KTlInTaSe4 (I222)

This crystal was modelled from KTl2TaSe4 (I-42m) by replacing 50% of the Tl by In in an ordered pattern.

How was it computed?
Structure relaxed by r2SCAN in our DFT code. Also run on that structure: the hybrid HSE06 (our DFT code). Relaxed separately: PBEsol (our DFT code) and the machine-learned potential PET-OMAD-S.

Computing times, on virtual CPUs of a shared AMD EPYC server
Method | k-points | One run
r2SCAN (our DFT code) | 4×4×4 | 52 s on 1 CPU
PBEsol (our DFT code) | 4×4×4 | 28 s on 1 CPU
r2SCAN+D3(BJ) (our DFT code) | 4×4×4 | 36 s on 1 CPU
HSE06 (our DFT code) | 3×3×3 | 84 s on 1 CPU
DD-r2SCANH (VASP) | 3×3×3 | not given
PET-OMAD-S | n/a | under 1 s on 1 CPU
One run is the wall time to compute the 8-atom cell from scratch, at fixed geometry with those k-points, plus any analysis of its bands, orbitals and charges, which differs between methods. One run of DD-r2SCANH (VASP) leaves out the run for its permittivity.

Spin-orbit coupling is left out of the properties listed below, though the crystal holds Tl.

Where are the atoms?
Orthorhombic, I222 (No. 23), with a = 7.846 Å, b = 7.964 Å, c = 8.055 Å
K 2a (0, 0, 0)
Se 8k (0.186, 0.174, 0.336)
Ta 2c (0, 0, 1/2)
In 2d (0, 1/2, 0)
Tl 2b (1/2, 0, 0)

What does the calculation predict?
Property | Method and value
Band gap (eV) | r2SCAN gives 2.04, HSE06 gives 2.42, PBEsol gives 1.63
Formation energy (eV/atom) | r2SCAN gives −0.877, PBEsol gives −0.675, PET-OMAD-S gives −0.675
Volume per atom (Å³) | r2SCAN gives 31.46, PBEsol gives 29.77, PET-OMAD-S gives 29.77
Bulk modulus (GPa) | PBEsol gives 21
Harmonic-mean electron mass (m_e) | r2SCAN gives 1.074, PBEsol gives 0.993
Long-wavelength refractive index | r2SCAN gives 2.52, PBEsol gives 2.75
Shear modulus (GPa) | PBEsol gives 6
Debye temperature from elasticity (K) | PBEsol gives 112

In r2SCAN the gap is indirect; the valence edge is mainly Se p and In s.

What is known of its stability?
At 0 K, r2SCAN finds a vibration that is very soft or unstable.